Crystal record: Li3AgMn2F12 (P-3)

The starting structure is that of Li2MnF6 (P-3), with the Li on one of its sites replaced by Ag.

Method
VASP relaxed the atoms and the lattice in PBE+U, with PBE PAW potentials (Li_sv, F, Mn_pv, Ag), a 520 eV cutoff, Gaussian smearing of 0.05 eV, U = 3.9 eV on Mn d and 5×5×3 k-points along the computed cell's own vectors. r2SCAN was run once at that geometry, with no U, from the same starting spins. The spins are collinear and spin–orbit coupling is left out, so no moment has an orbital part. An atom's moment is the part within a sphere round it, so the atoms' moments needn't add up to the cell's. In a test, such moments on V to Ni lay typically 0.2 to 0.4 μB from measured ordered moments. In a test, a search of spin orders like the one below ended with antiparallel spins for three in four known antiferromagnets, and with parallel ones for seven in eight ferromagnets.

Computing times, on virtual CPUs of a shared Intel Xeon server
Method | k-points | Work | Runs | Total CPU time
PBE+U (VASP) | 5×5×3 | 1 cell of 18 atoms, relaxed | 3 | 42 min
r2SCAN (VASP) | 5×5×3 | 1 cell of 18 atoms, fixed geometry | 1 | 52 min
A total includes any relaxation, mostly from another method's geometry, and further runs for band edges, spin states, other properties or references, whose cells and meshes can differ.

The PBE+U formation energy is against the pure elements, each relaxed by the same method but with no U on Mn. It includes the fitted corrections of Wang et al. (2021) that the Materials Project uses: −0.462 eV for each F and −1.668 eV for each Mn. In a test on known compounds, such values lay typically 0.05 eV per atom from measured enthalpies, and over 0.18 in one case of ten. It doesn't show whether the crystal is stable against other compounds.

Results
Property | Method and value
Net spin moment of the 18-atom cell | PBE+U gives 6.00 μB, r2SCAN gives 6.00 μB
Formation energy | PBE+U gives −2.670 eV/atom
Volume | PBE+U gives 12.07 Å³ per atom

In PBE+U the state given has parallel spins, and a gap at the computed k-points. Its spins started with sizes of 5 μB on Mn. The crystal was first relaxed from a start with parallel spins, and one other pattern of signs was then tried at that geometry. The first state is the one given. The other had antiparallel spins that cancel, and lay within 1 meV per atom of Mn of it, above or below. So small a difference leaves the true order open. The relaxation kept the symmetry of the atoms and their starting spins. Any distortions of under 0.02 Å were then averaged out.

Structure
The crystal is trigonal (P-3). Its 18-atom cell in extended XYZ format, in Å:
18
Lattice="5.1039 0 0 -2.5519 4.4201 0 0 0 9.6278" pbc="T T T"
Li 0 2.947 2.647
Li 0 0 4.814
Li 2.552 1.473 6.981
F -0.807 4.266 6.02
F 1.908 0.099 1.527
F 4.064 1.602 1.527
F -0.739 1.588 6.02
F 0.868 1.701 8.101
F 1.006 1.435 3.608
F 1.546 2.985 6.02
F 1.684 2.719 1.527
F 3.291 2.832 3.608
F -1.512 2.818 8.101
F 0.644 4.321 8.101
F 3.359 0.154 3.608
Mn 0 2.947 7.042
Mn 2.552 1.473 2.586
Ag 0 0 0

Spin moments in μB, in the same order of atoms:
PBE+U: 0.00 0.00 0.00 0.00 −0.02 −0.02 0.00 −0.02 0.00 0.00 −0.02 0.00 −0.02 −0.02 0.00 3.04 3.04 −0.08
r2SCAN: 0.00 0.00 0.00 0.02 0.01 0.01 0.02 0.01 0.02 0.02 0.01 0.02 0.01 0.01 0.02 2.86 2.86 −0.04